Relaxed structures: CsKNa2Te2

One point defect at a time was put into CsKNa2Te2: Na vacancy; Cs vacancy. The perfect cell has 24 atoms. Its lattice was held, and the atoms relaxed.

A neutral Na vacancy in CsKNa2Te2 (P4mm), 24-atom cell, spin-polarized, relaxed in r2SCAN (VASP):
{"group": "Imm2", "cell": {"a": 10.408, "b": 10.408, "c": 16.895}, "sites": [["Cs", "4d", 0, 0.2576, 0.0013], ["Cs", "4d", 0, 0.2596, 0.4943], ["K", "4c", 0.2397, 0.5, 0.1627], ["K", "4c", 0.247, 0, 0.1573], ["Na", "2a", 0, 0, 0.3284], ["Na", "2a", 0, 0, 0.8209], ["Na", "2b", 0, 0.5, 0.8244], ["Na", "8e", 0.2492, 0.2529, 0.3263], ["Te", "4c", 0.2349, 0, 0.9339], ["Te", "4c", 0.2493, 0, 0.4305], ["Te", "4d", 0, 0.2433, 0.2221], ["Te", "4d", 0, 0.2505, 0.7198]]}

A neutral Na vacancy in CsKNa2Te2 (P4mm), 24-atom cell, spin-polarized, relaxed in PBEsol (Quantum ESPRESSO):
{"group": "Imm2", "cell": {"a": 10.259, "b": 10.259, "c": 16.791}, "sites": [["Cs", "4d", 0, 0.2415, 0.4969], ["Cs", "4d", 0, 0.2447, 0.9998], ["K", "4c", 0.2398, 0, 0.1606], ["K", "4c", 0.2461, 0.5, 0.1558], ["Na", "2a", 0, 0, 0.8246], ["Na", "2b", 0, 0.5, 0.3272], ["Na", "2b", 0, 0.5, 0.8241], ["Na", "8e", 0.2455, 0.2447, 0.3263], ["Te", "4c", 0.2389, 0.5, 0.9375], ["Te", "4c", 0.2485, 0.5, 0.433], ["Te", "4d", 0, 0.2505, 0.7194], ["Te", "4d", 0, 0.2569, 0.2179]]}

A neutral Cs vacancy in CsKNa2Te2 (P4mm), 24-atom cell, spin-polarized, relaxed in r2SCAN (VASP):
{"group": "I4mm", "cell": {"a": 10.408, "c": 16.895}, "sites": [["Cs", "2a", 0, 0, 0.5005], ["Cs", "4b", 0, 0.5, 0.0009], ["K", "8c", 0.2395, 0.2395, 0.1504], ["Na", "8d", 0, 0.241, 0.8314], ["Na", "8d", 0, 0.2494, 0.3258], ["Te", "2a", 0, 0, 0.2219], ["Te", "2a", 0, 0, 0.7195], ["Te", "4b", 0, 0.5, 0.2246], ["Te", "8c", 0.2472, 0.2472, 0.4314]]}

A neutral Cs vacancy in CsKNa2Te2 (P4mm), 24-atom cell, spin-polarized, relaxed in PBEsol (Quantum ESPRESSO):
{"group": "I4mm", "cell": {"a": 10.259, "c": 16.791}, "sites": [["Cs", "2a", 0, 0, 0.5005], ["Cs", "4b", 0, 0.5, 0.0013], ["K", "8c", 0.2393, 0.2393, 0.1498], ["Na", "8d", 0, 0.2417, 0.8309], ["Na", "8d", 0, 0.2492, 0.3261], ["Te", "2a", 0, 0, 0.2202], ["Te", "2a", 0, 0, 0.7174], ["Te", "4b", 0, 0.5, 0.2223], ["Te", "8c", 0.2469, 0.2469, 0.4341]]}
